Relaxed structures: VIr

In VIr, one V atom in 16 was replaced by Al, Zn or As. All runs used one cell of 32 atoms, in which the atoms and the lattice relaxed.

Al substituting for V in VIr (P4/mmm), 1 in 16, relaxed in r2SCAN:
{"group": "I4/mmm", "cell": {"a": 7.776, "c": 14.451}, "sites": [["Al", "2a", 0, 0, 0], ["Ir", "16n", 0, 0.2486, 0.3735], ["Ir", "16n", 0, 0.2517, 0.1228], ["V", "2b", 0, 0, 0.5], ["V", "4c", 0, 0.5, 0], ["V", "4d", 0, 0.5, 0.25], ["V", "4e", 0, 0, 0.2474], ["V", "8f", 0.25, 0.25, 0.25], ["V", "8h", 0.2414, 0.2414, 0.5]]}

Al substituting for V in VIr (P4/mmm), 1 in 16, relaxed in PBEsol:
{"group": "I4/mmm", "cell": {"a": 7.72, "c": 14.463}, "sites": [["Al", "2a", 0, 0, 0], ["Ir", "16n", 0, 0.2487, 0.3741], ["Ir", "16n", 0, 0.2519, 0.124], ["V", "2b", 0, 0, 0.5], ["V", "4c", 0, 0.5, 0], ["V", "4d", 0, 0.5, 0.25], ["V", "4e", 0, 0, 0.2479], ["V", "8f", 0.25, 0.25, 0.25], ["V", "8h", 0.2422, 0.2422, 0.5]]}

Al substituting for V in VIr (P4/mmm), 1 in 16, relaxed in HSE06:
{"group": "I4/mmm", "cell": {"a": 7.742, "c": 14.373}, "sites": [["Al", "2a", 0, 0, 0], ["Ir", "16n", 0, 0.2486, 0.3734], ["Ir", "16n", 0, 0.2516, 0.1209], ["V", "2b", 0, 0, 0.5], ["V", "4c", 0, 0.5, 0], ["V", "4d", 0, 0.5, 0.25], ["V", "4e", 0, 0, 0.2469], ["V", "8f", 0.25, 0.25, 0.25], ["V", "8h", 0.2411, 0.2411, 0.5]]}

Al substituting for V in VIr (P4/mmm), 1 in 16, relaxed in HSEsol:
{"group": "I4/mmm", "cell": {"a": 7.688, "c": 14.295}, "sites": [["Al", "2a", 0, 0, 0], ["Ir", "16n", 0, 0.2485, 0.3731], ["Ir", "16n", 0, 0.2519, 0.1214], ["V", "2b", 0, 0, 0.5], ["V", "4c", 0, 0.5, 0], ["V", "4d", 0, 0.5, 0.25], ["V", "4e", 0, 0, 0.2467], ["V", "8f", 0.25, 0.25, 0.25], ["V", "8h", 0.2403, 0.2403, 0.5]]}

Zn substituting for V in VIr (P4/mmm), 1 in 16, relaxed in r2SCAN:
{"group": "I4/mmm", "cell": {"a": 7.766, "c": 14.478}, "sites": [["Ir", "16n", 0, 0.2486, 0.3752], ["Ir", "16n", 0, 0.2517, 0.1252], ["V", "2b", 0, 0, 0.5], ["V", "4c", 0, 0.5, 0], ["V", "4d", 0, 0.5, 0.25], ["V", "4e", 0, 0, 0.2493], ["V", "8f", 0.25, 0.25, 0.25], ["V", "8h", 0.2468, 0.2468, 0.5], ["Zn", "2a", 0, 0, 0]]}

Zn substituting for V in VIr (P4/mmm), 1 in 16, relaxed in PBEsol:
{"group": "I4/mmm", "cell": {"a": 7.706, "c": 14.496}, "sites": [["Ir", "16n", 0, 0.2487, 0.3753], ["Ir", "16n", 0, 0.2517, 0.1257], ["V", "2b", 0, 0, 0.5], ["V", "4c", 0, 0.5, 0], ["V", "4d", 0, 0.5, 0.25], ["V", "4e", 0, 0, 0.2496], ["V", "8f", 0.25, 0.25, 0.25], ["V", "8h", 0.2466, 0.2466, 0.5], ["Zn", "2a", 0, 0, 0]]}

Zn substituting for V in VIr (P4/mmm), 1 in 16, relaxed in HSE06:
{"group": "I4/mmm", "cell": {"a": 7.736, "c": 14.395}, "sites": [["Ir", "16n", 0, 0.2485, 0.375], ["Ir", "16n", 0, 0.2518, 0.1237], ["V", "2b", 0, 0, 0.5], ["V", "4c", 0, 0.5, 0], ["V", "4d", 0, 0.5, 0.25], ["V", "4e", 0, 0, 0.2487], ["V", "8f", 0.25, 0.25, 0.25], ["V", "8h", 0.2463, 0.2463, 0.5], ["Zn", "2a", 0, 0, 0]]}

Zn substituting for V in VIr (P4/mmm), 1 in 16, relaxed in HSEsol:
{"group": "I4/mmm", "cell": {"a": 7.683, "c": 14.307}, "sites": [["Ir", "16n", 0, 0.2485, 0.375], ["Ir", "16n", 0, 0.2517, 0.1239], ["V", "2b", 0, 0, 0.5], ["V", "4c", 0, 0.5, 0], ["V", "4d", 0, 0.5, 0.25], ["V", "4e", 0, 0, 0.2488], ["V", "8f", 0.25, 0.25, 0.25], ["V", "8h", 0.2464, 0.2464, 0.5], ["Zn", "2a", 0, 0, 0]]}

As substituting for V in VIr (P4/mmm), 1 in 16, relaxed in r2SCAN:
{"group": "I-4m2", "cell": {"a": 7.754, "c": 14.596}, "sites": [["As", "2c", 0, 0.5, 0.25], ["Ir", "8i", 0, 0.2407, 0.1142], ["Ir", "8i", 0, 0.2464, 0.628], ["Ir", "8i", 0, 0.2549, 0.877], ["Ir", "8i", 0, 0.255, 0.3703], ["V", "2a", 0, 0, 0], ["V", "2b", 0, 0, 0.5], ["V", "2d", 0, 0.5, 0.75], ["V", "4e", 0, 0, 0.2456], ["V", "4f", 0, 0.5, 0.5023], ["V", "8g", 0.2364, 0.2364, 0.5], ["V", "8h", 0.2444, 0.2556, 0.75]]}

As substituting for V in VIr (P4/mmm), 1 in 16, relaxed in PBEsol:
{"group": "I-4m2", "cell": {"a": 7.697, "c": 14.597}, "sites": [["As", "2c", 0, 0.5, 0.25], ["Ir", "8i", 0, 0.2426, 0.1172], ["Ir", "8i", 0, 0.2475, 0.6275], ["Ir", "8i", 0, 0.2525, 0.3736], ["Ir", "8i", 0, 0.2536, 0.8751], ["V", "2a", 0, 0, 0], ["V", "2b", 0, 0, 0.5], ["V", "2d", 0, 0.5, 0.75], ["V", "4e", 0, 0, 0.2471], ["V", "4f", 0, 0.5, 0.5021], ["V", "8g", 0.2417, 0.2417, 0.5], ["V", "8h", 0.2454, 0.2546, 0.75]]}

As substituting for V in VIr (P4/mmm), 1 in 16, relaxed in HSE06:
{"group": "I-4m2", "cell": {"a": 7.73, "c": 14.498}, "sites": [["As", "2c", 0, 0.5, 0.25], ["Ir", "8i", 0, 0.24, 0.112], ["Ir", "8i", 0, 0.2462, 0.629], ["Ir", "8i", 0, 0.2552, 0.8815], ["Ir", "8i", 0, 0.2563, 0.3672], ["V", "2a", 0, 0, 0], ["V", "2b", 0, 0, 0.5], ["V", "2d", 0, 0.5, 0.75], ["V", "4e", 0, 0, 0.2442], ["V", "4f", 0, 0.5, 0.5016], ["V", "8g", 0.2301, 0.2301, 0.5], ["V", "8h", 0.242, 0.258, 0.75]]}

As substituting for V in VIr (P4/mmm), 1 in 16, relaxed in HSEsol:
{"group": "I-4m2", "cell": {"a": 7.674, "c": 14.409}, "sites": [["As", "2c", 0, 0.5, 0.25], ["Ir", "8i", 0, 0.2403, 0.1125], ["Ir", "8i", 0, 0.2462, 0.6289], ["Ir", "8i", 0, 0.2552, 0.881], ["Ir", "8i", 0, 0.2561, 0.3677], ["V", "2a", 0, 0, 0], ["V", "2b", 0, 0, 0.5], ["V", "2d", 0, 0.5, 0.75], ["V", "4e", 0, 0, 0.2444], ["V", "4f", 0, 0.5, 0.5016], ["V", "8g", 0.2306, 0.2306, 0.5], ["V", "8h", 0.2422, 0.2578, 0.75]]}
